Relaxed structures: Ge

Shear strain was applied to pure Ge between [1-100] and [11-20]. The strain is the decrease of the right angle between them, in hundredths of a radian. Only the atoms relaxed in the strained cells.

Ge (P63/mmc), relaxed in RPBE (VASP):
{"group": "P6_3/mmc", "cell": {"a": 4.105, "c": 13.44}, "sites": [["Ge", "4e", 0, 0, 0.0933], ["Ge", "4f", "1/3", "2/3", 0.1558]]}

Ge (P63/mmc), +1.8% shear strain between [1-100] and [11-20], relaxed in PBE (GPAW):
{"group": "P2_1/m", "cell": {"a": 4.042, "b": 13.347, "c": 4.073, "beta": 119.22}, "sites": [["Ge", "4f", 0, 0.5933, 0.9999], ["Ge", "4f", 0.3335, 0.6558, 0.6635]]}

Ge (P63/mmc), +1.8% shear strain between [1-100] and [11-20], relaxed in r2SCAN (GPAW):
{"group": "P2_1/m", "cell": {"a": 3.977, "b": 13.154, "c": 4.008, "beta": 119.22}, "sites": [["Ge", "4f", 0, 0.0932, 0.0002], ["Ge", "4f", 0.3334, 0.6559, 0.6636]]}

Ge (P63/mmc), +3.6% shear strain between [1-100] and [11-20], relaxed in PBE (GPAW):
{"group": "P2_1/m", "cell": {"a": 4.01, "b": 13.347, "c": 4.074, "beta": 118.44}, "sites": [["Ge", "4f", 0.0001, 0.5934, 0.0001], ["Ge", "4f", 0.3337, 0.6558, 0.6606]]}

Ge (P63/mmc), +3.6% shear strain between [1-100] and [11-20], relaxed in r2SCAN (GPAW):
{"group": "P2_1/m", "cell": {"a": 3.946, "b": 13.154, "c": 4.009, "beta": 118.44}, "sites": [["Ge", "4f", 0, 0.0932, 0.0004], ["Ge", "4f", 0.3336, 0.6559, 0.6606]]}

Ge (P63/mmc), +5.4% shear strain between [1-100] and [11-20], relaxed in PBE (GPAW):
{"group": "P2_1/m", "cell": {"a": 3.978, "b": 13.347, "c": 4.075, "beta": 117.66}, "sites": [["Ge", "4f", 0.0002, 0.0934, 0.0002], ["Ge", "4f", 0.3338, 0.6557, 0.6573]]}

Ge (P63/mmc), +5.4% shear strain between [1-100] and [11-20], relaxed in RPBE (VASP):
{"group": "P2_1/m", "cell": {"a": 4.009, "b": 13.439, "c": 4.106, "beta": 117.66}, "sites": [["Ge", "4f", 0, 0.5933, 0.9997], ["Ge", "4f", 0.334, 0.6557, 0.6574]]}

Ge (P63/mmc), +5.4% shear strain between [1-100] and [11-20], relaxed in r2SCAN (GPAW):
{"group": "P2_1/m", "cell": {"a": 3.915, "b": 13.154, "c": 4.01, "beta": 117.66}, "sites": [["Ge", "4f", 0, 0.0932, 0.0006], ["Ge", "4f", 0.334, 0.6559, 0.6571]]}
